Relaxed structures: LaGaAl3

In LaGaAl3, a fraction x of the La atoms was replaced by Gd. Every composition used one cell of 10 atoms with 2 of these sites, and the atoms and the lattice relaxed.

LaGaAl3 (Fmm2), relaxed in PBEsol (our DFT code):
{"group": "Fmm2", "cell": {"a": 6.034, "b": 6.036, "c": 11.125}, "sites": [["Al", "4a", 0, 0, 0.6137], ["Al", "8b", 0.25, 0.25, 0.2525], ["Ga", "4a", 0, 0, 0.3889], ["La", "4a", 0, 0, 0.9992]]}

LaGaAl3 (Fmm2), relaxed in PBEsol+U (VASP):
{"group": "Fmm2", "cell": {"a": 6.033, "b": 6.035, "c": 11.131}, "sites": [["Al", "4a", 0, 0, 0.6136], ["Al", "8b", 0.25, 0.25, 0.2525], ["Ga", "4a", 0, 0, 0.3889], ["La", "4a", 0, 0, 0.9993]]}

LaGaAl3 (started in Fmm2), relaxed in TM (VASP):
{"group": "I4mm", "cell": {"a": 4.266, "c": 11.079}, "sites": [["Al", "2a", 0, 0, 0.3857], ["Al", "4b", 0, 0.5, 0.2475], ["Ga", "2a", 0, 0, 0.6124], ["La", "2a", 0, 0, 0.0002]]}

LaGaAl3 (Fmm2), relaxed in r2SCAN (our DFT code):
{"group": "Fmm2", "cell": {"a": 6.1, "b": 6.106, "c": 11.119}, "sites": [["Al", "4a", 0, 0, 0.3846], ["Al", "8b", 0.25, 0.25, 0.2477], ["Ga", "4a", 0, 0, 0.6124], ["La", "4a", 0, 0, 0.0009]]}

LaGaAl3 (Fmm2), relaxed in HISS (our DFT code):
{"group": "Fmm2", "cell": {"a": 6.087, "b": 6.089, "c": 11.119}, "sites": [["Al", "4a", 0, 0, 0.385], ["Al", "8b", 0.25, 0.25, 0.2478], ["Ga", "4a", 0, 0, 0.612], ["La", "4a", 0, 0, 0.0008]]}

LaGaAl3 (Fmm2), relaxed in HSE06 (our DFT code):
{"group": "Fmm2", "cell": {"a": 6.097, "b": 6.098, "c": 11.161}, "sites": [["Al", "4a", 0, 0, 0.385], ["Al", "8b", 0.25, 0.25, 0.248], ["Ga", "4a", 0, 0, 0.6116], ["La", "4a", 0, 0, 0.0007]]}

LaGdGa2Al6 (Amm2), spin-polarized, relaxed in PBEsol+U (VASP):
{"group": "Amm2", "cell": {"a": 5.925, "b": 5.948, "c": 11.205}, "sites": [["Al", "2a", 0, 0, 0.6114], ["Al", "2b", 0.5, 0, 0.1118], ["Al", "8f", 0.2501, 0.2493, 0.7526], ["Ga", "2a", 0, 0, 0.3904], ["Ga", "2b", 0.5, 0, 0.8915], ["Gd", "2a", 0, 0, 0.9984], ["La", "2b", 0.5, 0, 0.4997]]}

LaGdGa2Al6 (Amm2), spin-polarized, relaxed in r2SCAN (our DFT code):
{"group": "Amm2", "cell": {"a": 6.0, "b": 6.004, "c": 11.151}, "sites": [["Al", "2a", 0, 0, 0.6129], ["Al", "2b", 0.5, 0, 0.1135], ["Al", "8f", 0.249, 0.2494, 0.7524], ["Ga", "2a", 0, 0, 0.3893], ["Ga", "2b", 0.5, 0, 0.8897], ["Gd", "2a", 0, 0, 0.9989], ["La", "2b", 0.5, 0, 0.4996]]}

LaGdGa2Al6 (Amm2), spin-polarized, relaxed in HISS (our DFT code):
{"group": "Amm2", "cell": {"a": 5.997, "b": 5.997, "c": 11.145}, "sites": [["Al", "2a", 0, 0, 0.6129], ["Al", "2b", 0.5, 0, 0.1135], ["Al", "8f", 0.2497, 0.2492, 0.7523], ["Ga", "2a", 0, 0, 0.3893], ["Ga", "2b", 0.5, 0, 0.8902], ["Gd", "2a", 0, 0, 0.9985], ["La", "2b", 0.5, 0, 0.4995]]}

LaGdGa2Al6 (Amm2), spin-polarized, relaxed in HSE06 (our DFT code):
{"group": "Amm2", "cell": {"a": 6.004, "b": 6.01, "c": 11.198}, "sites": [["Al", "2a", 0, 0, 0.6129], ["Al", "2b", 0.5, 0, 0.1135], ["Al", "8f", 0.2498, 0.2492, 0.7521], ["Ga", "2a", 0, 0, 0.3896], ["Ga", "2b", 0.5, 0, 0.8906], ["Gd", "2a", 0, 0, 0.9986], ["La", "2b", 0.5, 0, 0.4996]]}

GdGaAl3 (Fmm2), spin-polarized, relaxed in PBEsol (our DFT code):
{"group": "Fmm2", "cell": {"a": 5.827, "b": 5.858, "c": 11.244}, "sites": [["Al", "4a", 0, 0, 0.61], ["Al", "8b", 0.25, 0.25, 0.2526], ["Ga", "4a", 0, 0, 0.3929], ["Gd", "4a", 0, 0, 0.9986]]}

GdGaAl3 (Fmm2), spin-polarized, relaxed in r2SCAN (our DFT code):
{"group": "Fmm2", "cell": {"a": 5.891, "b": 5.923, "c": 11.155}, "sites": [["Al", "4a", 0, 0, 0.6114], ["Al", "8b", 0.25, 0.25, 0.2524], ["Ga", "4a", 0, 0, 0.3912], ["Gd", "4a", 0, 0, 0.9993]]}

GdGaAl3 (Fmm2), spin-polarized, relaxed in HISS (our DFT code):
{"group": "Fmm2", "cell": {"a": 5.888, "b": 5.919, "c": 11.168}, "sites": [["Al", "4a", 0, 0, 0.6115], ["Al", "8b", 0.25, 0.25, 0.2523], ["Ga", "4a", 0, 0, 0.3916], ["Gd", "4a", 0, 0, 0.9989]]}
